Relaxed structures: Sc4PtCu2Ga

In Sc4PtCu2Ga, every Cu atom was replaced by Co, Ni, Ag or Au. Each began in the structure of Sc4PtCu2Ga, and the atoms and the lattice relaxed within its symmetry.

Sc4PtCu2Ga (R-3m), relaxed in PBEsol:
{"group": "R-3m", "cell": {"a": 4.589, "c": 22.56}, "sites": [["Cu", "6c", 0, 0, 0.2451], ["Ga", "3b", 0, 0, 0.5], ["Pt", "3a", 0, 0, 0], ["Sc", "6c", 0, 0, 0.1227], ["Sc", "6c", 0, 0, 0.3731]]}

Sc4PtCu2Ga (R-3m), relaxed in r2SCAN+rVV10:
{"group": "R-3m", "cell": {"a": 4.613, "c": 22.644}, "sites": [["Cu", "6c", 0, 0, 0.2457], ["Ga", "3b", 0, 0, 0.5], ["Pt", "3a", 0, 0, 0], ["Sc", "6c", 0, 0, 0.1227], ["Sc", "6c", 0, 0, 0.373]]}

Sc4PtCu2Ga (R-3m), relaxed in HSE06:
{"group": "R-3m", "cell": {"a": 4.656, "c": 22.806}, "sites": [["Cu", "6c", 0, 0, 0.247], ["Ga", "3b", 0, 0, 0.5], ["Pt", "3a", 0, 0, 0], ["Sc", "6c", 0, 0, 0.1221], ["Sc", "6c", 0, 0, 0.3725]]}

Sc4PtCu2Ga (R-3m), relaxed in HSE12s:
{"group": "R-3m", "cell": {"a": 4.665, "c": 22.852}, "sites": [["Cu", "6c", 0, 0, 0.2473], ["Ga", "3b", 0, 0, 0.5], ["Pt", "3a", 0, 0, 0], ["Sc", "6c", 0, 0, 0.1219], ["Sc", "6c", 0, 0, 0.3723]]}

Sc4PtCo2Ga (R-3m), spin-polarized, relaxed in PBEsol:
{"group": "R-3m", "cell": {"a": 4.509, "c": 22.188}, "sites": [["Co", "6c", 0, 0, 0.2485], ["Ga", "3b", 0, 0, 0.5], ["Pt", "3a", 0, 0, 0], ["Sc", "6c", 0, 0, 0.1238], ["Sc", "6c", 0, 0, 0.3742]]}

Sc4PtCo2Ga (R-3m), spin-polarized, relaxed in r2SCAN+rVV10:
{"group": "R-3m", "cell": {"a": 4.564, "c": 22.444}, "sites": [["Co", "6c", 0, 0, 0.2485], ["Ga", "3b", 0, 0, 0.5], ["Pt", "3a", 0, 0, 0], ["Sc", "6c", 0, 0, 0.1238], ["Sc", "6c", 0, 0, 0.3743]]}

Sc4PtCo2Ga (R-3m), spin-polarized, relaxed in HSE06:
{"group": "R-3m", "cell": {"a": 4.622, "c": 22.7}, "sites": [["Co", "6c", 0, 0, 0.2482], ["Ga", "3b", 0, 0, 0.5], ["Pt", "3a", 0, 0, 0], ["Sc", "6c", 0, 0, 0.1231], ["Sc", "6c", 0, 0, 0.3736]]}

Sc4PtCo2Ga (R-3m), spin-polarized, relaxed in HSE12s (doubtful):
{"group": "R-3m", "cell": {"a": 4.648, "c": 22.81}, "sites": [["Co", "6c", 0, 0, 0.248], ["Ga", "3b", 0, 0, 0.5], ["Pt", "3a", 0, 0, 0], ["Sc", "6c", 0, 0, 0.1225], ["Sc", "6c", 0, 0, 0.373]]}

Sc4PtNi2Ga (R-3m), relaxed in PBEsol:
{"group": "R-3m", "cell": {"a": 4.532, "c": 22.358}, "sites": [["Ga", "3b", 0, 0, 0.5], ["Ni", "6c", 0, 0, 0.2445], ["Pt", "3a", 0, 0, 0], ["Sc", "6c", 0, 0, 0.1229], ["Sc", "6c", 0, 0, 0.3738]]}

Sc4PtNi2Ga (R-3m), relaxed in r2SCAN+rVV10:
{"group": "R-3m", "cell": {"a": 4.552, "c": 22.45}, "sites": [["Ga", "3b", 0, 0, 0.5], ["Ni", "6c", 0, 0, 0.2446], ["Pt", "3a", 0, 0, 0], ["Sc", "6c", 0, 0, 0.123], ["Sc", "6c", 0, 0, 0.3738]]}

Sc4PtNi2Ga (R-3m), relaxed in HSE06:
{"group": "R-3m", "cell": {"a": 4.577, "c": 22.605}, "sites": [["Ga", "3b", 0, 0, 0.5], ["Ni", "6c", 0, 0, 0.2435], ["Pt", "3a", 0, 0, 0], ["Sc", "6c", 0, 0, 0.1226], ["Sc", "6c", 0, 0, 0.3736]]}

Sc4PtNi2Ga (R-3m), relaxed in HSE12s:
{"group": "R-3m", "cell": {"a": 4.58, "c": 22.625}, "sites": [["Ga", "3b", 0, 0, 0.5], ["Ni", "6c", 0, 0, 0.2432], ["Pt", "3a", 0, 0, 0], ["Sc", "6c", 0, 0, 0.1224], ["Sc", "6c", 0, 0, 0.3735]]}

Sc4PtAg2Ga (R-3m), relaxed in PBEsol:
{"group": "R-3m", "cell": {"a": 4.713, "c": 23.069}, "sites": [["Ag", "6c", 0, 0, 0.2451], ["Ga", "3b", 0, 0, 0.5], ["Pt", "3a", 0, 0, 0], ["Sc", "6c", 0, 0, 0.1214], ["Sc", "6c", 0, 0, 0.372]]}

Sc4PtAg2Ga (R-3m), relaxed in r2SCAN+rVV10:
{"group": "R-3m", "cell": {"a": 4.738, "c": 23.166}, "sites": [["Ag", "6c", 0, 0, 0.2457], ["Ga", "3b", 0, 0, 0.5], ["Pt", "3a", 0, 0, 0], ["Sc", "6c", 0, 0, 0.1215], ["Sc", "6c", 0, 0, 0.3721]]}

Sc4PtAg2Ga (R-3m), relaxed in HSE06:
{"group": "R-3m", "cell": {"a": 4.774, "c": 23.301}, "sites": [["Ag", "6c", 0, 0, 0.2463], ["Ga", "3b", 0, 0, 0.5], ["Pt", "3a", 0, 0, 0], ["Sc", "6c", 0, 0, 0.121], ["Sc", "6c", 0, 0, 0.3718]]}

Sc4PtAg2Ga (R-3m), relaxed in HSE12s:
{"group": "R-3m", "cell": {"a": 4.781, "c": 23.33}, "sites": [["Ag", "6c", 0, 0, 0.2464], ["Ga", "3b", 0, 0, 0.5], ["Pt", "3a", 0, 0, 0], ["Sc", "6c", 0, 0, 0.1209], ["Sc", "6c", 0, 0, 0.3717]]}

Sc4PtAu2Ga (R-3m), relaxed in PBEsol:
{"group": "R-3m", "cell": {"a": 4.701, "c": 23.061}, "sites": [["Au", "6c", 0, 0, 0.2417], ["Ga", "3b", 0, 0, 0.5], ["Pt", "3a", 0, 0, 0], ["Sc", "6c", 0, 0, 0.1204], ["Sc", "6c", 0, 0, 0.3717]]}

Sc4PtAu2Ga (R-3m), relaxed in r2SCAN+rVV10:
{"group": "R-3m", "cell": {"a": 4.723, "c": 23.144}, "sites": [["Au", "6c", 0, 0, 0.2419], ["Ga", "3b", 0, 0, 0.5], ["Pt", "3a", 0, 0, 0], ["Sc", "6c", 0, 0, 0.1205], ["Sc", "6c", 0, 0, 0.3718]]}

Sc4PtAu2Ga (R-3m), relaxed in HSE06:
{"group": "R-3m", "cell": {"a": 4.754, "c": 23.252}, "sites": [["Au", "6c", 0, 0, 0.2425], ["Ga", "3b", 0, 0, 0.5], ["Pt", "3a", 0, 0, 0], ["Sc", "6c", 0, 0, 0.1206], ["Sc", "6c", 0, 0, 0.3717]]}

Sc4PtAu2Ga (R-3m), relaxed in HSE12s:
{"group": "R-3m", "cell": {"a": 4.76, "c": 23.265}, "sites": [["Au", "6c", 0, 0, 0.2429], ["Ga", "3b", 0, 0, 0.5], ["Pt", "3a", 0, 0, 0], ["Sc", "6c", 0, 0, 0.1205], ["Sc", "6c", 0, 0, 0.3716]]}

Sc4PtAu2Ga (R-3m), held on the lattice of Sc4PtCu2Ga, relaxed in r2SCAN:
{"group": "R-3m", "cell": {"a": 4.63, "c": 22.727}, "sites": [["Au", "6c", 0, 0, 0.2424], ["Ga", "3b", 0, 0, 0.5], ["Pt", "3a", 0, 0, 0], ["Sc", "6c", 0, 0, 0.1211], ["Sc", "6c", 0, 0, 0.3722]]}

Sc4PtAu2Ga (R-3m), held on the lattice of Sc4PtCu2Ga, relaxed in PBEsol:
{"group": "R-3m", "cell": {"a": 4.589, "c": 22.56}, "sites": [["Au", "6c", 0, 0, 0.2426], ["Ga", "3b", 0, 0, 0.5], ["Pt", "3a", 0, 0, 0], ["Sc", "6c", 0, 0, 0.1211], ["Sc", "6c", 0, 0, 0.3722]]}

Sc4PtAu2Ga (R-3m), held on the lattice of Sc4PtCu2Ga, relaxed in r2SCAN+rVV10:
{"group": "R-3m", "cell": {"a": 4.613, "c": 22.645}, "sites": [["Au", "6c", 0, 0, 0.2426], ["Ga", "3b", 0, 0, 0.5], ["Pt", "3a", 0, 0, 0], ["Sc", "6c", 0, 0, 0.1212], ["Sc", "6c", 0, 0, 0.3723]]}

Sc4PtAu2Ga (R-3m), held on the lattice of Sc4PtCu2Ga, relaxed in HSE06:
{"group": "R-3m", "cell": {"a": 4.656, "c": 22.809}, "sites": [["Au", "6c", 0, 0, 0.2429], ["Ga", "3b", 0, 0, 0.5], ["Pt", "3a", 0, 0, 0], ["Sc", "6c", 0, 0, 0.1212], ["Sc", "6c", 0, 0, 0.3721]]}

Sc4PtAu2Ga (R-3m), held on the lattice of Sc4PtCu2Ga, relaxed in HSE12s:
{"group": "R-3m", "cell": {"a": 4.665, "c": 22.858}, "sites": [["Au", "6c", 0, 0, 0.2433], ["Ga", "3b", 0, 0, 0.5], ["Pt", "3a", 0, 0, 0], ["Sc", "6c", 0, 0, 0.1212], ["Sc", "6c", 0, 0, 0.372]]}
